AuHgSn8 (C222)

The starting structure is that of AuSn4 (Ccce), with 1/2 of the Au replaced by Hg in one ordered arrangement.

Method
The geometry is from PBE (our DFT code, 420 eV cutoff) under symmetry constraints. Values from the machine-learned potential SevenNet-l3i5 follow a separate relaxation.

Computing times, on virtual CPUs of a shared Intel Xeon (Granite Rapids) server
Method | k-points | One run
PBE (our DFT code) | 5×5×5 | 4.2 min on 1 CPU
r2SCAN (VASP) | 5×5×5 | not given
SevenNet-l3i5 | n/a | under 1 s on 1 CPU
One run is the wall time to compute the 10-atom cell from scratch, at fixed geometry with those k-points, plus any analysis of its bands, orbitals and charges, which differs between methods.

The density of states is a broadened average over interpolated bands, and can be 20% or more from the value at the Fermi level itself.

Structure
data_AuHgSn8
_symmetry_space_group_name_H-M 'C222'
_symmetry_Int_Tables_number 21
_cell_length_a 6.75
_cell_length_b 12.028
_cell_length_c 6.721
_cell_angle_alpha 90
_cell_angle_beta 90
_cell_angle_gamma 90
loop_
_atom_site_label
_atom_site_fract_x
_atom_site_fract_y
_atom_site_fract_z
Sn1 0.3327 0.1314 0.1573
Sn2 0.1499 0.1347 0.6743
Au1 0 0 0
Hg1 0 0.5 0.5

Properties
Formation energy (eV/atom): PBE gives 0.005, SevenNet-l3i5 gives −0.005
Volume per atom (Å³): PBE gives 27.28, SevenNet-l3i5 gives 27.57
Density of states at E_F (states/eV per atom): PBE gives 0.33

It has no band gap in PBE. With 7×7×6 k-points in place of 5×5×5, PBE gives a density of states at E_F of 0.47 states/eV per atom.

Stability
At 0 K, SevenNet-l3i5 finds a vibration that is very soft or unstable.